Cubic Cs2RbIrO6 from first principles

This crystal was derived from Cs2KIrO6 (Fm-3m) by replacing K by Rb.

How was it computed?
We optimised the atoms and lattice with plane-wave PBEsol in VASP, keeping the symmetry. We then ran the hybrid HSE06 (Quantum ESPRESSO) on the result. For comparison we relaxed it with the machine-learned potential MACE-MPA-0.

Computing times, on virtual CPUs of a shared AMD EPYC server
Method | k-points | One run
PBEsol (VASP) | 5×5×5 | not given
r2SCAN (VASP) | 5×5×5 | not given
TASK (VASP) | 5×5×5 | not given
HSE06 (Quantum ESPRESSO) | 3×3×3 | 4.6 min on 16 CPUs
SOGGA11-X (VASP) | 3×3×3 | not given
MACE-MPA-0 | n/a | under 1 s on 1 CPU
One run is the wall time to compute the 10-atom cell from scratch, at fixed geometry with those k-points, plus any analysis of its bands, orbitals and charges, which differs between methods. Semilocal runs correct the energies, forces and stresses of SOGGA11-X (VASP) for a coarse k-mesh, and a single run's time leaves them out.

The HSE06 k-mesh misses a band edge, which was reached by a step of 0.14 eV along the PBEsol bands. Spin-orbit coupling is left out of the properties listed below, though the crystal holds Ir.

What does the calculation predict?
Property | Method and value
Band gap (eV) | PBEsol gives 0.50, HSE06 gives 1.50
Formation energy (eV/atom) | PBEsol gives −1.083, MACE-MPA-0 gives −1.170
Volume per atom (Å³) | PBEsol gives 18.95, MACE-MPA-0 gives 20.61
Bulk modulus (GPa) | PBEsol gives 38, MACE-MPA-0 gives 26

In PBEsol the gap is nearly direct; the valence edge is mainly O p; the conduction edge is mainly Ir d and O p. SOGGA11-X typically makes a semiconductor's gap 1.6 eV too wide. The hybrid SOGGA11-X in the program VASP disagrees on the band gap, giving 3.22 eV. Local-orbital LDA in the program SIESTA disagrees on the formation energy, giving −1.468 eV/atom.

What is known of its stability?
At 0 K, PBEsol finds no imaginary vibration at the zone centre, though local-orbital LDA in the program SIESTA finds it unstable, with imaginary vibration at the zone centre (down to 36i cm⁻¹).

Where are the atoms?
{"space_group": "Fm-3m (No. 225)", "abc_angstrom": [9.118, 9.118, 9.118], "angles": [90, 90, 90], "sites": [["O", "24e", 0, 0, 0.2968], ["Rb", "4a", 0, 0, 0], ["Cs", "8c", 0.25, 0.25, 0.25], ["Ir", "4b", 0, 0, 0.5]]}